Relaxed structures: CoPt2Ni9

Biaxial strain was applied to CoPt2Ni9 in the (0001) plane. Positive strain is tensile. Indices refer to the conventional cell of the ordered crystal (P-3m1). On the cubic axes of the simpler crystal in which Co and Pt aren't told apart, (0001) is of the type {111}. The atoms and the rest of the lattice relaxed, so that the only stress is the imposed one.

CoPt2Ni9 (P-3m1), spin-polarized, relaxed in PBEsol:
{"group": "P-3m1", "cell": {"a": 5.038, "c": 6.159}, "sites": [["Co", "1a", 0, 0, 0], ["Ni", "3e", 0, 0.5, 0], ["Ni", "6i", 0.1638, 0.3276, 0.3262], ["Pt", "2d", "1/3", "2/3", 0.6654]]}

CoPt2Ni9 (P-3m1), -1% biaxial strain in the (0001) plane, spin-polarized, relaxed in PBEsol:
{"group": "P-3m1", "cell": {"a": 4.988, "c": 6.2}, "sites": [["Co", "1a", 0, 0, 0], ["Ni", "3e", 0, 0.5, 0], ["Ni", "6i", 0.1641, 0.3282, 0.3259], ["Pt", "2d", "1/3", "2/3", 0.6652]]}

CoPt2Ni9 (P-3m1), -1% biaxial strain in the (0001) plane, spin-polarized, relaxed in r2SCAN:
{"group": "P-3m1", "cell": {"a": 5.024, "c": 6.254}, "sites": [["Co", "1a", 0, 0, 0], ["Ni", "3e", 0, 0.5, 0], ["Ni", "6i", 0.1645, 0.329, 0.672], ["Pt", "2d", "1/3", "2/3", 0.3298]]}

CoPt2Ni9 (P-3m1), -0.5% biaxial strain in the (0001) plane, spin-polarized, relaxed in PBEsol:
{"group": "P-3m1", "cell": {"a": 5.013, "c": 6.179}, "sites": [["Co", "1a", 0, 0, 0], ["Ni", "3e", 0, 0.5, 0], ["Ni", "6i", 0.164, 0.3279, 0.674], ["Pt", "2d", "1/3", "2/3", 0.3346]]}

CoPt2Ni9 (P-3m1), -0.5% biaxial strain in the (0001) plane, spin-polarized, relaxed in r2SCAN:
{"group": "P-3m1", "cell": {"a": 5.05, "c": 6.235}, "sites": [["Co", "1a", 0, 0, 0], ["Ni", "3e", 0, 0.5, 0], ["Ni", "6i", 0.1643, 0.3287, 0.672], ["Pt", "2d", "1/3", "2/3", 0.3299]]}

CoPt2Ni9 (P-3m1), +0.5% biaxial strain in the (0001) plane, spin-polarized, relaxed in PBEsol:
{"group": "P-3m1", "cell": {"a": 5.063, "c": 6.138}, "sites": [["Co", "1a", 0, 0, 0], ["Ni", "3e", 0, 0.5, 0], ["Ni", "6i", 0.1636, 0.3272, 0.6737], ["Pt", "2d", "1/3", "2/3", 0.3345]]}

CoPt2Ni9 (P-3m1), +0.5% biaxial strain in the (0001) plane, spin-polarized, relaxed in r2SCAN:
{"group": "P-3m1", "cell": {"a": 5.101, "c": 6.196}, "sites": [["Co", "1a", 0, 0, 0], ["Ni", "3e", 0, 0.5, 0], ["Ni", "6i", 0.164, 0.3281, 0.328], ["Pt", "2d", "1/3", "2/3", 0.6698]]}

CoPt2Ni9 (P-3m1), +1% biaxial strain in the (0001) plane, spin-polarized, relaxed in PBEsol:
{"group": "P-3m1", "cell": {"a": 5.088, "c": 6.118}, "sites": [["Co", "1a", 0, 0, 0], ["Ni", "3e", 0, 0.5, 0], ["Ni", "6i", 0.1634, 0.3269, 0.3263], ["Pt", "2d", "1/3", "2/3", 0.6655]]}

CoPt2Ni9 (P-3m1), +1% biaxial strain in the (0001) plane, spin-polarized, relaxed in r2SCAN:
{"group": "P-3m1", "cell": {"a": 5.126, "c": 6.177}, "sites": [["Co", "1a", 0, 0, 0], ["Ni", "3e", 0, 0.5, 0], ["Ni", "6i", 0.1639, 0.3278, 0.328], ["Pt", "2d", "1/3", "2/3", 0.6697]]}

CoPt2Ni9 (P-3m1), +1% biaxial strain in the (0001) plane, other dimensions held, spin-polarized, relaxed in PBEsol:
{"group": "P-3m1", "cell": {"a": 5.088, "c": 6.159}, "sites": [["Co", "1a", 0, 0, 0], ["Ni", "3e", 0, 0.5, 0], ["Ni", "6i", 0.1636, 0.3272, 0.3264], ["Pt", "2d", "1/3", "2/3", 0.6657]]}

CoPt2Ni9 (P-3m1), +1% biaxial strain in the (0001) plane, other dimensions held, spin-polarized, relaxed in r2SCAN:
{"group": "P-3m1", "cell": {"a": 5.126, "c": 6.216}, "sites": [["Co", "1a", 0, 0, 0], ["Ni", "3e", 0, 0.5, 0], ["Ni", "6i", 0.164, 0.3281, 0.3281], ["Pt", "2d", "1/3", "2/3", 0.6702]]}
